Co2TlF6 (P1)

The starting structure is that of LiV2F6 (P42/mnm), with V replaced by Co, and Li replaced by Tl.

Method
VASP relaxed the atoms and the lattice in PBE+U, with PBE PAW potentials (F, Co, Tl_d), a 520 eV cutoff, Gaussian smearing of 0.05 eV, U = 3.32 eV on Co d and 5×5×2 k-points along the computed cell's own vectors. r2SCAN was run once at that geometry, with no U, from the same starting spins. The spins are collinear and spin–orbit coupling is left out, so no moment has an orbital part. An atom's moment is the part within a sphere round it, so the atoms' moments needn't add up to the cell's. In a test, such moments on V to Ni lay typically 0.2 to 0.4 μB from measured ordered moments. In a test, a search of spin orders like the one below ended with antiparallel spins for three in four known antiferromagnets, and with parallel ones for seven in eight ferromagnets.

Computing times, on virtual CPUs of a shared server
Method | k-points | Work | Runs | Total CPU time
PBE+U (VASP) | 5×5×2 | 1 cell of 18 atoms, relaxed | 37 | 45 h
r2SCAN (VASP) | 5×5×2 | 1 cell of 18 atoms, fixed geometry | 1 | 12 h
A total includes any relaxation, mostly from another method's geometry, and further runs for band edges, spin states, other properties or references, whose cells and meshes can differ.

The relaxed crystal lies within 0.1 Å of the higher symmetry P-1. In a test of crystals so near a higher symmetry, about one in twenty had stopped over 1 meV per atom short of its minimum. The PBE+U formation energy is against the pure elements, each relaxed by the same method but with no U on Co. It includes the fitted corrections of Wang et al. (2021) that the Materials Project uses: −0.462 eV for each F and −1.638 eV for each Co. In a test on known compounds, such values lay typically 0.05 eV per atom from measured enthalpies, and over 0.18 in one case of ten. It doesn't show whether the crystal is stable against other compounds.

Results
Net spin moment of the 18-atom cell: PBE+U gives 0.00 μB, r2SCAN gives 0.00 μB
Formation energy: PBE+U gives −2.201 eV/atom
Volume: PBE+U gives 14.47 Å³ per atom

In PBE+U the state given has antiparallel spins that cancel, and a gap at the computed k-points. Its spins started with sizes of 0.6 μB on Co. The crystal was first relaxed from a start with parallel spins, and two other patterns of signs were then tried at that geometry. The lower lay 8 meV per atom of Co below the first state, so it was relaxed in its turn and was taken further. The first had parallel spins, with a net moment of 4.22 μB for this cell. So small a difference leaves the true order open. While the symmetry was kept, the lowest of these states had partly filled d levels and no gap. So it was relaxed again with no symmetry, which lets the d orbitals fill otherwise. That lowered it by 300 meV per atom, and gave the structure and values here. The orders weren't compared again. Any distortions of under 0.02 Å were then averaged out. The crystal started in the space group P42/mnm and ended in P1. That change may belong to this one state at 0 K, and need not be seen in a sample.

Structure
The crystal is triclinic (P1). Its 18-atom cell in POSCAR format:
Co2TlF6
1.0
5.0404 0.1167 -0.0289
0.1167 5.1383 -0.0217
-0.0589 -0.0442 10.066
F Co Tl
12 4 2
Direct
0.7201 0.6938 0.6603
0.2834 0.3062 0.6609
0.3007 0.38 0.9964
0.1818 0.8192 0.4995
0.8164 0.1763 0.499
0.7006 0.6188 0.0008
0.2777 0.2993 0.3387
0.2466 0.7943 0.7846
0.7622 0.2086 0.7843
0.7522 0.2014 0.2135
0.2389 0.7846 0.2154
0.7175 0.6891 0.3374
0.0028 0.0004 0.6631
0.5004 0.4978 0.1617
0.5019 0.499 0.8351
0.9968 0.9959 0.3354
0.4992 0.4979 0.4988
0.0033 0.9974 0.9996

Spin moments in μB, in the same order of atoms:
PBE+U: 0.03 0.03 0.00 0.00 0.00 0.00 −0.03 0.06 0.06 −0.06 −0.06 −0.03 2.80 −2.80 2.80 −2.80 0.00 0.00
r2SCAN: 0.04 0.04 0.00 0.00 0.00 0.00 −0.04 0.07 0.07 −0.08 −0.07 −0.04 2.78 −2.77 2.77 −2.78 0.00 0.00